Relaxed structures: FeRh

In FeRh, a fraction x of the Rh atoms was replaced by Co. Every composition used one cell of 4 atoms with 2 of these sites, and the atoms and the lattice relaxed.

Fe2CoRh (Fm-3m), spin-polarized, relaxed in PBEsol (VASP):
{"group": "Fm-3m", "cell": {"a": 5.778}, "sites": [["Co", "4a", 0, 0, 0], ["Fe", "8c", 0.25, 0.25, 0.25], ["Rh", "4b", 0, 0, 0.5]]}
